Relaxed structures: Ga2AlAs3

One point defect at a time was put into Ga2AlAs3: Al vacancy; As-on-Al antisite; O interstitial. The perfect cell has 30 atoms. Its lattice was held, and the atoms relaxed.

A neutral Al vacancy in Ga2AlAs3 (Cm), 30-atom cell, spin-polarized, relaxed in PBEsol (VASP):
29
Lattice="-6.0213 -6.0148 -2.8317 -6.0213 6.0148 -2.8317 8.0284 0 -5.6633" pbc="T T T"
As -2.024 -2.001 -9.929
As -2.024 2.001 -9.929
Al -6.032 0 -8.505
Al -1.984 0 -8.483
Al 2.107 0 -8.444
As 4.262 0 -7.225
As -0.025 -3.99 -7.088
As -8.063 0 -7.079
As -4.015 0 -7.065
As 0.04 0 -7.051
As -0.025 3.99 -7.088
Ga -8.024 -2.054 -5.673
Ga 4.014 -1.942 -5.732
Ga 4.014 1.942 -5.732
Ga -8.024 2.054 -5.673
Ga -3.949 -2 -5.617
Ga -0.036 -2.003 -5.605
Ga -3.949 2 -5.617
Ga -0.036 2.003 -5.605
As -6.015 -1.999 -4.245
As 2.024 -1.997 -4.246
As -6.015 1.999 -4.245
As 2.024 1.997 -4.246
As -1.998 -1.837 -4.113
As -1.998 1.837 -4.113
Ga -6.046 -4.059 -2.891
Ga -6.046 4.059 -2.891
Al 1.912 0 -2.79
As -0.271 0 -1.57

A neutral As-on-Al antisite in Ga2AlAs3 (Cm), 30-atom cell, relaxed in PBEsol (VASP):
30
Lattice="-6.0213 -6.0148 -2.8317 -6.0213 6.0148 -2.8317 8.0284 0 -5.6633" pbc="T T T"
As -2.006 -2.014 -9.91
As -2.006 2.014 -9.91
Ga 2.013 -3.992 -8.484
Al -6.009 0 -8.482
Al -2.02 0 -8.504
Al 1.978 0 -8.496
Ga 2.013 3.992 -8.484
As 0.013 -4.016 -7.077
As -8.013 0 -7.075
As -4.01 0 -7.073
As -0.017 0 -7.096
As 0.013 4.016 -7.077
As 3.903 0 -6.991
Ga -8.032 -1.994 -5.658
Ga -4.045 -2.008 -5.676
Ga 0.024 -2.003 -5.692
Ga -8.032 1.994 -5.658
Ga -4.045 2.008 -5.676
Ga 0.024 2.003 -5.692
Ga 4.016 -2.03 -5.634
Ga 4.016 2.03 -5.634
As -2.005 -2.091 -4.325
As -2.005 2.091 -4.325
As -6.028 -2.006 -4.245
As 2.001 -2.011 -4.247
As -6.028 2.006 -4.245
As 2.001 2.011 -4.247
As -2.013 0 -2.828
Al 2.043 0 -2.844
As 0.107 0 -1.356

A neutral O interstitial in Ga2AlAs3 (Cm), 30-atom cell, relaxed in PBEsol (VASP):
31
Lattice="-6.0213 -6.0148 -2.8317 -6.0213 6.0148 -2.8317 8.0284 0 -5.6633" pbc="T T T"
As -2.118 1.935 -9.999
As -2.073 -2.042 -9.91
Ga 1.88 -4.056 -8.51
Al -2.072 -0.017 -8.518
Al 1.987 -0.007 -8.467
Al -6.064 0.316 -8.368
As -0.051 3.653 -7.398
As -4.025 0.004 -7.058
As -0.055 0.104 -7.103
As -0.054 -3.781 -7.031
As -8.089 0.013 -7.039
As 3.974 -0.003 -7.021
O -0.02 5.37 -6.953
Ga 3.862 -2.113 -5.773
Ga -8.088 2.019 -5.666
Ga -3.999 2.01 -5.699
Ga -8.071 -1.98 -5.618
Ga -4.074 -1.987 -5.633
Ga -0.049 -1.832 -5.638
Ga -0.052 2.023 -5.585
Ga 3.98 2.01 -5.606
As -6.015 1.907 -4.346
As -6.069 -2.022 -4.215
As -2.062 -1.982 -4.238
As 1.967 -1.971 -4.234
As -2.061 2.038 -4.202
As 1.964 2.028 -4.211
Ga -5.98 3.875 -2.961
Al -2.084 0 -2.811
Al 1.959 0.023 -2.794
As -0.08 -0.05 -1.415
